Relaxed structures: Ta2Te3

Sheets with different numbers of (100) layers were taken from layered Ta2Te3, stacked as in the bulk. Each sheet stands free in vacuum, and its atoms and in-plane lattice relaxed.

Ta2Te3 (P21/m), relaxed in r2SCAN+D3(BJ):
{"group": "P2_1/m", "cell": {"a": 7.592, "b": 3.585, "c": 10.259, "beta": 111.5}, "sites": [["Ta", "2e", 0.0012, 0.25, 0.6233], ["Ta", "2e", 0.1328, 0.25, 0.9777], ["Te", "2e", 0.2414, 0.75, 0.2003], ["Te", "2e", 0.2688, 0.75, 0.823], ["Te", "2e", 0.2815, 0.25, 0.5149]]}

Ta2Te3 (P21/m), relaxed in rVV10:
{"group": "P2_1/m", "cell": {"a": 7.746, "b": 3.63, "c": 10.384, "beta": 111.32}, "sites": [["Ta", "2e", 0.0009, 0.25, 0.6228], ["Ta", "2e", 0.1297, 0.25, 0.9753], ["Te", "2e", 0.2441, 0.75, 0.1997], ["Te", "2e", 0.2693, 0.75, 0.8228], ["Te", "2e", 0.2822, 0.25, 0.515]]}

A sheet of Ta2Te3 (P21/m), 1 layer, relaxed in r2SCAN+D3(BJ):
10
Lattice="10.2737 0 0 0 3.5578 0 0 0 17.0707" pbc="T T F"
Te 4.55 0.889 6.491
Te 7.696 2.668 6.66
Te 1.361 2.668 6.773
Ta 9.64 0.889 7.635
Ta 3.899 2.668 8.52
Ta 6.374 0.889 8.55
Ta 0.633 2.668 9.435
Te 8.913 0.889 10.297
Te 2.577 0.889 10.411
Te 5.724 2.668 10.579

A sheet of Ta2Te3 (P21/m), 1 layer, relaxed in rVV10:
10
Lattice="10.3692 0 0 0 3.6018 0 0 0 17.0707" pbc="T T F"
Te 4.577 0.9 6.452
Te 7.761 2.701 6.613
Te 1.369 2.701 6.732
Ta 9.718 0.9 7.631
Ta 6.435 0.9 8.546
Ta 3.934 2.701 8.524
Ta 0.651 2.701 9.44
Te 9.001 0.9 10.338
Te 2.608 0.9 10.458
Te 5.792 2.701 10.619

A sheet of Ta2Te3 (P21/m), 2 layers, relaxed in r2SCAN+D3(BJ):
20
Lattice="10.2555 0 0 0 3.5715 0 0 0 24.2818" pbc="T T F"
Te 4.556 0.893 6.515
Te 7.718 2.679 6.671
Te 1.39 2.679 6.821
Ta 9.661 0.893 7.655
Ta 3.911 2.679 8.537
Ta 6.403 0.893 8.553
Ta 0.642 2.679 9.485
Te 8.914 0.893 10.304
Te 2.601 0.893 10.438
Te 5.767 2.679 10.559
Te 7.268 0.893 13.723
Te 0.178 2.679 13.844
Te 4.12 2.679 13.977
Ta 2.137 0.893 14.797
Ta 9.124 0.893 15.745
Ta 6.632 2.679 15.729
Ta 3.373 2.679 16.627
Te 1.388 0.893 17.46
Te 5.316 0.893 17.611
Te 8.479 2.679 17.767

A sheet of Ta2Te3 (P21/m), 2 layers, relaxed in rVV10:
20
Lattice="10.3715 0 0 0 3.6143 0 0 0 24.2818" pbc="T T F"
Te 4.597 0.904 6.414
Te 7.798 2.711 6.565
Te 1.4 2.711 6.711
Ta 9.757 0.904 7.587
Ta 6.472 0.904 8.491
Ta 3.955 2.711 8.48
Ta 0.664 2.711 9.421
Te 9.025 0.904 10.288
Te 2.633 0.904 10.426
Te 5.837 2.711 10.544
Te 7.345 0.904 13.738
Te 0.178 2.711 13.856
Te 4.157 2.711 13.994
Ta 2.146 0.904 14.861
Ta 9.227 0.904 15.802
Ta 6.71 2.711 15.791
Ta 3.424 2.711 16.695
Te 1.41 0.904 17.57
Te 5.384 0.904 17.717
Te 8.585 2.711 17.867
